Computed properties of Mo3SiCN3 (P3m1)

Mo3SiCN3 was derived from Mo3CrCN3 (P3m1; itself made from MoN by substitution) by replacing Cr by Si.

Structure relaxed by r2SCAN in the program VASP. Relaxed separately: PBEsol (VASP) and the machine-learned potential MACE-MPA-0.

Computing times, on virtual CPUs of a shared Intel Xeon server
Method | k-points | One run
r2SCAN (VASP) | 15×15×3 | not given
r2SCAN (GPAW) | 15×15×3 | 2.2 min on 8 CPUs
PBEsol (VASP) | 15×15×3 | not given
MACE-MPA-0 | n/a | under 1 s on 1 CPU
One run is the wall time to compute the 8-atom cell from scratch, at fixed geometry with those k-points, plus any analysis of its bands, orbitals and charges, which differs between methods.

A machine-learned potential finds that this structure, once disturbed, distorts and gains at least 125 meV per atom. The formation energy's elemental references include diamond-cubic C. The density of states is a broadened average over interpolated bands, and can be 20% or more from the value at the Fermi level itself.

{"space_group": "P3m1 (No. 156)", "abc_angstrom": [2.842, 2.842, 11.508], "angles": [90, 90, 120], "sites": [["C", "1a", 0, 0, 0.1392], ["N", "1c", 0.6667, 0.3333, 0.5594], ["N", "1a", 0, 0, 0.3819], ["N", "1c", 0.6667, 0.3333, 0.883], ["Si", "1b", 0.3333, 0.6667, 0.495], ["Mo", "1b", 0.3333, 0.6667, 0.768], ["Mo", "1b", 0.3333, 0.6667, 0.2593], ["Mo", "1b", 0.3333, 0.6667, 0.0142]]}

Property | r2SCAN | PBEsol | MACE-MPA-0
Formation energy (eV/atom) | −0.348 | −0.419 | −0.292
Volume per atom (Å³) | 10.06 | 9.76 | 9.63
Bulk modulus (GPa) | n/a | n/a | 309
Density of states at E_F (states/eV per atom) | 0.28 | 0.30 | n/a

It has no band gap in r2SCAN, and the states at the Fermi level are mainly Mo d. In GPAW, r2SCAN gives a formation energy of −0.307 eV/atom. Local-orbital PBEsol in the program SIESTA disagrees on the formation energy, giving −0.560 eV/atom. SCAN in the program VASP has no result, as its relaxation didn't settle in 14 steps.

At 0 K, MACE-MPA-0 finds no imaginary vibration in a supercell of 32 atoms.